Monoclinic Sb2In2Se3Te3 from first principles

Sb2In2Se3Te3 was modelled from Sb2As2Se3Te3 (Pm; itself made from Sb2Se3 by substitution) by replacing As by In.

We optimised the atoms and lattice with plane-wave PBE+D3(BJ) in VASP, keeping the symmetry. We then ran r2SCAN+D3(BJ) (VASP) on the result.

Computing times, on virtual CPUs of a shared server
Method | k-points | One run
PBE+D3(BJ) (VASP) | 3×9×3 | 4.4 min on 8 CPUs
r2SCAN+D3(BJ) (VASP) | 3×9×3 | 5.8 min on 16 CPUs
One run is the wall time to compute the 20-atom cell from scratch, at fixed geometry with those k-points, plus any analysis of its bands, orbitals and charges, which differs between methods.

A machine-learned potential finds that this structure, once disturbed, distorts and gains at least 20 meV per atom. The density of states is a broadened average over interpolated bands, and can be 20% or more from the value at the Fermi level itself.

The crystal is monoclinic (Pm). Its primitive cell in extended XYZ format, in Å:
20
Lattice="10.802 0 -0.0139 0 4.0903 0 -0.1756 0 13.3584" pbc="T T T"
In 0.761 0 1.423
In 5.574 2.045 5.232
In 4.668 0 8.293
In 1.506 2.045 7.089
Se 1.724 0 12.379
Se 3.54 0 5.834
Se 7.029 0 4.162
Se 0.177 0 8.283
Se 5.724 2.045 11.704
Se 5.042 0 1.602
Sb 10.504 2.045 11.406
Sb 3.75 2.045 0.292
Sb 7.001 0 12.993
Sb 8.819 0 6.366
Te 9.459 2.045 0.732
Te 6.827 2.045 7.898
Te 2.174 2.045 2.87
Te 8.575 0 10.499
Te 3.121 2.045 9.554
Te 10.29 2.045 4.833

Property | Method and value
Formation energy (eV/atom) | PBE+D3(BJ) gives −0.209
Volume per atom (Å³) | PBE+D3(BJ) gives 29.51
Density of states within 0.4 eV of E_F (states/eV per atom) | PBE+D3(BJ) gives 0.22, r2SCAN+D3(BJ) gives 0.18

It has no band gap in PBE+D3(BJ), and the states at the Fermi level are mainly Te p and Se p.